Relaxed structures: TiTaC

In TiTaC, one Ta atom in 8 (site 1 of 2) was replaced by Sc, Nb or Mo. All runs used one cell of 24 atoms, in which the atoms and the lattice relaxed.

TiTaC (R3m), relaxed in HSE12:
{"group": "R3m", "cell": {"a": 6.078, "c": 14.926}, "sites": [["C", "3a", 0, 0, 0.1232], ["C", "9b", 0.1682, 0.3364, 0.9612], ["Ta", "3a", 0, 0, 0.8744], ["Ta", "9b", 0.001, 0.5005, 0.8755], ["Ti", "3a", 0, 0, 0.3705], ["Ti", "9b", 0.172, 0.3441, 0.7072]]}

Sc substituting for Ta (site 1 of 2) in TiTaC (R3m), 1 in 8, relaxed in r2SCAN:
{"group": "R3m", "cell": {"a": 6.14, "c": 30.113}, "sites": [["C", "3a", 0, 0, 0.4372], ["C", "3a", 0, 0, 0.9379], ["C", "9b", 0.1683, 0.3366, 0.5203], ["C", "9b", 0.1705, 0.341, 0.019], ["Sc", "3a", 0, 0, 0.0639], ["Ta", "3a", 0, 0, 0.5634], ["Ta", "9b", 0.0024, 0.5012, 0.5624], ["Ta", "9b", 0.0038, 0.5019, 0.0609], ["Ti", "3a", 0, 0, 0.3126], ["Ti", "3a", 0, 0, 0.8141], ["Ti", "9b", 0.1744, 0.3488, 0.6467], ["Ti", "9b", 0.1758, 0.3517, 0.1476]]}

Sc substituting for Ta (site 1 of 2) in TiTaC (R3m), 1 in 8, relaxed in PBEsol:
{"group": "R3m", "cell": {"a": 6.101, "c": 29.889}, "sites": [["C", "3a", 0, 0, 0.0619], ["C", "3a", 0, 0, 0.5627], ["C", "9b", 0.003, 0.5015, 0.8131], ["C", "9b", 0.0069, 0.5034, 0.3143], ["Sc", "3a", 0, 0, 0.9362], ["Ta", "3a", 0, 0, 0.4368], ["Ta", "9b", 0.1675, 0.3351, 0.7709], ["Ta", "9b", 0.1681, 0.3363, 0.2723], ["Ti", "3a", 0, 0, 0.186], ["Ti", "3a", 0, 0, 0.6874], ["Ti", "9b", 0.0147, 0.5073, 0.6867], ["Ti", "9b", 0.018, 0.509, 0.1858]]}

Sc substituting for Ta (site 1 of 2) in TiTaC (R3m), 1 in 8, relaxed in HSE06:
{"group": "R3m", "cell": {"a": 6.119, "c": 30.014}, "sites": [["C", "3a", 0, 0, 0.4374], ["C", "3a", 0, 0, 0.9382], ["C", "9b", 0.1683, 0.3366, 0.52], ["C", "9b", 0.1704, 0.3408, 0.0188], ["Sc", "3a", 0, 0, 0.0637], ["Ta", "3a", 0, 0, 0.5636], ["Ta", "9b", 0.0029, 0.5015, 0.5625], ["Ta", "9b", 0.0039, 0.5019, 0.0609], ["Ti", "3a", 0, 0, 0.3128], ["Ti", "3a", 0, 0, 0.8143], ["Ti", "9b", 0.1751, 0.3501, 0.6467], ["Ti", "9b", 0.1767, 0.3533, 0.1478]]}

Sc substituting for Ta (site 1 of 2) in TiTaC (R3m), 1 in 8, relaxed in HSE12:
{"group": "R3m", "cell": {"a": 6.11, "c": 29.98}, "sites": [["C", "3a", 0, 0, 0.4375], ["C", "3a", 0, 0, 0.9384], ["C", "9b", 0.1683, 0.3367, 0.5199], ["C", "9b", 0.1704, 0.3409, 0.0187], ["Sc", "3a", 0, 0, 0.0637], ["Ta", "3a", 0, 0, 0.5638], ["Ta", "9b", 0.0031, 0.5015, 0.5625], ["Ta", "9b", 0.0039, 0.5019, 0.0609], ["Ti", "3a", 0, 0, 0.3128], ["Ti", "3a", 0, 0, 0.8143], ["Ti", "9b", 0.1752, 0.3504, 0.6467], ["Ti", "9b", 0.1767, 0.3534, 0.1478]]}

Nb substituting for Ta (site 1 of 2) in TiTaC (R3m), 1 in 8, relaxed in r2SCAN:
{"group": "R3m", "cell": {"a": 6.113, "c": 29.998}, "sites": [["C", "3a", 0, 0, 0.0621], ["C", "3a", 0, 0, 0.5621], ["C", "9b", 0.003, 0.5015, 0.8135], ["C", "9b", 0.0043, 0.5021, 0.3137], ["Nb", "3a", 0, 0, 0.9369], ["Ta", "3a", 0, 0, 0.4373], ["Ta", "9b", 0.167, 0.3341, 0.7711], ["Ta", "9b", 0.1672, 0.3343, 0.2712], ["Ti", "3a", 0, 0, 0.1858], ["Ti", "3a", 0, 0, 0.6859], ["Ti", "9b", 0.0108, 0.5054, 0.6869], ["Ti", "9b", 0.0112, 0.5056, 0.1868]]}

Nb substituting for Ta (site 1 of 2) in TiTaC (R3m), 1 in 8, relaxed in PBEsol:
{"group": "R3m", "cell": {"a": 6.076, "c": 29.779}, "sites": [["C", "3a", 0, 0, 0.062], ["C", "3a", 0, 0, 0.562], ["C", "9b", 0.0027, 0.5013, 0.8135], ["C", "9b", 0.0036, 0.5018, 0.3137], ["Nb", "3a", 0, 0, 0.9372], ["Ta", "3a", 0, 0, 0.4374], ["Ta", "9b", 0.1668, 0.3336, 0.771], ["Ta", "9b", 0.1669, 0.3338, 0.2711], ["Ti", "3a", 0, 0, 0.1859], ["Ti", "3a", 0, 0, 0.686], ["Ti", "9b", 0.0103, 0.5052, 0.6869], ["Ti", "9b", 0.0107, 0.5054, 0.1869]]}

Nb substituting for Ta (site 1 of 2) in TiTaC (R3m), 1 in 8, relaxed in HSE06:
{"group": "R3m", "cell": {"a": 6.089, "c": 29.89}, "sites": [["C", "3a", 0, 0, 0.4382], ["C", "3a", 0, 0, 0.9383], ["C", "9b", 0.1681, 0.3363, 0.5195], ["C", "9b", 0.1686, 0.3372, 0.0194], ["Nb", "3a", 0, 0, 0.063], ["Ta", "3a", 0, 0, 0.5628], ["Ta", "9b", 0.0011, 0.5006, 0.5622], ["Ta", "9b", 0.0013, 0.5006, 0.0621], ["Ti", "3a", 0, 0, 0.3144], ["Ti", "3a", 0, 0, 0.8145], ["Ti", "9b", 0.1723, 0.3446, 0.6465], ["Ti", "9b", 0.1725, 0.345, 0.1465]]}

Nb substituting for Ta (site 1 of 2) in TiTaC (R3m), 1 in 8, relaxed in HSE12:
{"group": "R3m", "cell": {"a": 6.08, "c": 29.854}, "sites": [["C", "3a", 0, 0, 0.0616], ["C", "3a", 0, 0, 0.5617], ["C", "9b", 0.0031, 0.5015, 0.8139], ["C", "9b", 0.004, 0.502, 0.314], ["Nb", "3a", 0, 0, 0.9369], ["Ta", "3a", 0, 0, 0.4371], ["Ta", "9b", 0.1672, 0.3345, 0.7711], ["Ta", "9b", 0.1673, 0.3346, 0.2712], ["Ti", "3a", 0, 0, 0.1855], ["Ti", "3a", 0, 0, 0.6855], ["Ti", "9b", 0.0113, 0.5056, 0.6868], ["Ti", "9b", 0.0116, 0.5058, 0.1868]]}

Mo substituting for Ta (site 1 of 2) in TiTaC (R3m), 1 in 8, relaxed in r2SCAN:
{"group": "R3m", "cell": {"a": 6.095, "c": 29.894}, "sites": [["C", "3a", 0, 0, 0.4379], ["C", "3a", 0, 0, 0.9381], ["C", "9b", 0.1674, 0.3349, 0.0202], ["C", "9b", 0.1679, 0.3359, 0.5196], ["Mo", "3a", 0, 0, 0.0622], ["Ta", "3a", 0, 0, 0.5624], ["Ta", "9b", 0, 0.5, 0.5622], ["Ta", "9b", 0.0002, 0.5001, 0.0626], ["Ti", "3a", 0, 0, 0.3145], ["Ti", "3a", 0, 0, 0.8146], ["Ti", "9b", 0.1711, 0.3422, 0.1456], ["Ti", "9b", 0.1717, 0.3434, 0.6466]]}

Mo substituting for Ta (site 1 of 2) in TiTaC (R3m), 1 in 8, relaxed in PBEsol:
{"group": "R3m", "cell": {"a": 6.059, "c": 29.678}, "sites": [["C", "3a", 0, 0, 0.4381], ["C", "3a", 0, 0, 0.9382], ["C", "9b", 0.1671, 0.3342, 0.0203], ["C", "9b", 0.1678, 0.3356, 0.5196], ["Mo", "3a", 0, 0, 0.0617], ["Ta", "3a", 0, 0, 0.5623], ["Ta", "9b", 0.1669, 0.3337, 0.396], ["Ta", "9b", 0.1669, 0.3338, 0.8956], ["Ti", "3a", 0, 0, 0.3144], ["Ti", "3a", 0, 0, 0.8144], ["Ti", "9b", 0.1707, 0.3414, 0.1456], ["Ti", "9b", 0.1714, 0.3427, 0.6466]]}

Mo substituting for Ta (site 1 of 2) in TiTaC (R3m), 1 in 8, relaxed in HSE06:
{"group": "R3m", "cell": {"a": 6.072, "c": 29.777}, "sites": [["C", "3a", 0, 0, 0.4382], ["C", "3a", 0, 0, 0.9385], ["C", "9b", 0.1673, 0.3345, 0.02], ["C", "9b", 0.168, 0.3359, 0.5193], ["Mo", "3a", 0, 0, 0.0623], ["Ta", "3a", 0, 0, 0.5624], ["Ta", "9b", 0.0004, 0.5002, 0.5621], ["Ta", "9b", 0.0005, 0.5002, 0.0626], ["Ti", "3a", 0, 0, 0.3149], ["Ti", "3a", 0, 0, 0.8148], ["Ti", "9b", 0.1716, 0.3431, 0.1456], ["Ti", "9b", 0.172, 0.344, 0.6467]]}

Mo substituting for Ta (site 1 of 2) in TiTaC (R3m), 1 in 8, relaxed in HSE12:
{"group": "R3m", "cell": {"a": 6.063, "c": 29.738}, "sites": [["C", "3a", 0, 0, 0.4383], ["C", "3a", 0, 0, 0.9386], ["C", "9b", 0.1673, 0.3347, 0.0199], ["C", "9b", 0.168, 0.3361, 0.5192], ["Mo", "3a", 0, 0, 0.0625], ["Ta", "3a", 0, 0, 0.5625], ["Ta", "9b", 0.0005, 0.5002, 0.5621], ["Ta", "9b", 0.0005, 0.5002, 0.0626], ["Ti", "3a", 0, 0, 0.3149], ["Ti", "3a", 0, 0, 0.8148], ["Ti", "9b", 0.1716, 0.3432, 0.1456], ["Ti", "9b", 0.172, 0.3441, 0.6467]]}
